Relaxed structures: W2Mo2Se5Te3

In W2Mo2Se5Te3, one Mo atom in 6 (site 1 of 2) was replaced by V or Nb. All runs used one cell of 36 atoms, in which the atoms and the lattice relaxed.

V substituting for Mo (site 1 of 2) in W2Mo2Se5Te3 (P3m1), 1 in 6, spin-polarized, relaxed in PBE+D3(BJ) (GPAW):
{"group": "P31m", "cell": {"a": 5.817, "c": 26.037}, "sites": [["Mo", "2b", "1/3", "2/3", 0.3655], ["Mo", "3c", 0, 0.6664, 0.6335], ["Se", "1a", 0, 0, 0.1925], ["Se", "1a", 0, 0, 0.6959], ["Se", "2b", "1/3", "2/3", 0.1927], ["Se", "2b", "1/3", "2/3", 0.696], ["Se", "3c", 0, 0.6667, 0.8104], ["Se", "3c", 0, 0.6667, 0.9375], ["Se", "3c", 0, 0.6736, 0.3052], ["Te", "1a", 0, 0, 0.0571], ["Te", "1a", 0, 0, 0.5613], ["Te", "2b", "1/3", "2/3", 0.0571], ["Te", "2b", "1/3", "2/3", 0.5611], ["Te", "3c", 0, 0.6707, 0.4371], ["V", "1a", 0, 0, 0.3656], ["W", "1a", 0, 0, 0.874], ["W", "2b", "1/3", "2/3", 0.874], ["W", "3c", 0, 0.6663, 0.1298]]}

Nb substituting for Mo (site 1 of 2) in W2Mo2Se5Te3 (P3m1), 1 in 6, spin-polarized, relaxed in PBE+D3(BJ) (GPAW):
{"group": "P31m", "cell": {"a": 5.833, "c": 26.065}, "sites": [["Mo", "2b", "1/3", "2/3", 0.3662], ["Mo", "3c", 0, 0.6669, 0.6345], ["Nb", "1a", 0, 0, 0.3654], ["Se", "1a", 0, 0, 0.1916], ["Se", "1a", 0, 0, 0.6966], ["Se", "2b", "1/3", "2/3", 0.1916], ["Se", "2b", "1/3", "2/3", 0.6966], ["Se", "3c", 0, 0.6598, 0.3037], ["Se", "3c", 0, 0.6667, 0.9371], ["Se", "3c", 0, 0.6667, 0.8103], ["Te", "1a", 0, 0, 0.0565], ["Te", "1a", 0, 0, 0.5622], ["Te", "2b", "1/3", "2/3", 0.0565], ["Te", "2b", "1/3", "2/3", 0.5623], ["Te", "3c", 0, 0.6621, 0.439], ["W", "1a", 0, 0, 0.8737], ["W", "2b", "1/3", "2/3", 0.8737], ["W", "3c", 0, 0.6668, 0.1289]]}
